Relaxed structures: Sc5HfAg4

In Sc5HfAg4, a fraction x of the Hf atoms was replaced by Zr. Every composition used one cell of 20 atoms with 2 of these sites, and the atoms and the lattice relaxed.

Sc10HfZrAg8 (I4/mmm), relaxed in PBEsol:
{"group": "I4/mmm", "cell": {"a": 4.677, "c": 36.463}, "sites": [["Ag", "4e", 0, 0, 0.1061], ["Ag", "4e", 0, 0, 0.2023], ["Ag", "4e", 0, 0, 0.2977], ["Ag", "4e", 0, 0, 0.394], ["Hf", "2a", 0, 0, 0], ["Sc", "4d", 0, 0.5, 0.25], ["Sc", "8g", 0, 0.5, 0.0573], ["Sc", "8g", 0, 0.5, 0.1542], ["Zr", "2b", 0, 0, 0.5]]}

Sc5ZrAg4 (P4/mmm), relaxed in r2SCAN:
{"group": "P4/mmm", "cell": {"a": 3.354, "c": 18.399}, "sites": [["Ag", "2h", 0.5, 0.5, 0.0946], ["Ag", "2h", 0.5, 0.5, 0.2864], ["Sc", "1a", 0, 0, 0], ["Sc", "2g", 0, 0, 0.1904], ["Sc", "2g", 0, 0, 0.383], ["Zr", "1d", 0.5, 0.5, 0.5]]}

Sc5ZrAg4 (P4/mmm), relaxed in PBEsol:
{"group": "P4/mmm", "cell": {"a": 3.313, "c": 18.201}, "sites": [["Ag", "2h", 0.5, 0.5, 0.0953], ["Ag", "2h", 0.5, 0.5, 0.2879], ["Sc", "1a", 0, 0, 0], ["Sc", "2g", 0, 0, 0.1914], ["Sc", "2g", 0, 0, 0.3848], ["Zr", "1d", 0.5, 0.5, 0.5]]}
